Computed properties of Co5Ni3Cu2 (Amm2)

The starting structure is that of Co (P6_3/mmc), with 3/10 of the Co replaced by Ni and 1/5 of the Co replaced by Cu in one ordered arrangement.

Method
Structure relaxed by PBEsol in our DFT code. Also run on that structure: the hybrid HSE06 (our DFT code) and r2SCAN (VASP). Relaxed separately: the machine-learned potential SevenNet-l3i5.

Computing times, on virtual CPUs of a shared AMD EPYC server
Method | k-points | One run
PBEsol (our DFT code) | 12×8×12 | 4.3 min on 4 CPUs
r2SCAN (VASP) | 12×8×12 | not given
HSE06 (our DFT code) | 11×8×11 | 3.9 min on 16 CPUs
HISS (our DFT code) | 11×8×11 | 7.3 min on 16 CPUs
SevenNet-l3i5 | n/a | under 1 s on 1 CPU
PBEsol+DMFT (w2dynamics) | 14×8×14 | not given
One run is the wall time to compute the 10-atom cell from scratch, at fixed geometry with those k-points, plus any analysis of its bands, orbitals and charges, which differs between methods. DMFT's k-points and times are for primitive cells, which can have fewer atoms, and one run covers its bands and all the iterations of its loop.

HSE06 tends to make a metal's bands too wide and its moments too large, so a GGA is often nearer to measurement. The density of states is a broadened average over interpolated bands, and can be 20% or more from the value at the Fermi level itself. The spins were started parallel, and another order may lie lower.

Structure
data_Co5Ni3Cu2
_symmetry_space_group_name_H-M 'Amm2'
_symmetry_Int_Tables_number 38
_cell_length_a 4.01
_cell_length_b 2.46
_cell_length_c 21.452
_cell_angle_alpha 90
_cell_angle_beta 90
_cell_angle_gamma 90
loop_
_atom_site_label
_atom_site_fract_x
_atom_site_fract_y
_atom_site_fract_z
Co1 0 0 0.9338
Co2 0.5 0 0.4685
Co3 0 0 0.7323
Co4 0.5 0 0.2666
Co5 0 0 0.1329
Ni1 0 0 0.3331
Ni2 0 0 0.5335
Ni3 0.5 0 0.066
Cu1 0.5 0 0.8671
Cu2 0.5 0 0.6663

Stability
At 0 K, SevenNet-l3i5 finds no imaginary vibration in a supercell of 80 atoms. In PBEsol it is unstable against its elements.

Properties
Formation energy (eV/atom): PBEsol gives 0.071, SevenNet-l3i5 gives 0.040
Spin moment per atom (μB): PBEsol gives 1.02, HSE06 gives 1.21, r2SCAN gives 1.10
Volume per atom (Å³): PBEsol gives 10.58, SevenNet-l3i5 gives 11.02
Bulk modulus (GPa): SevenNet-l3i5 gives 215
Density of states at E_F (states/eV per atom): PBEsol gives 1.07, HSE06 gives 0.28, r2SCAN gives 0.91

It has no band gap in PBEsol, and the states at the Fermi level are mainly Co d and Ni d. It has none in HSE06 or HISS either. Dynamical mean-field theory (PBEsol+DMFT in w2dynamics; U = 7.3 eV and J = 0.88 eV on Co d; U = 8.5 eV and J = 0.93 eV on Ni d) describes the paramagnet at 600 K. Such results depend on U and J. The paramagnet is a metal whose quasiparticles are damped, so its mass enhancement is rough. It has a mass enhancement of 2.4 and unscreened d moments of up to 1.0 μB.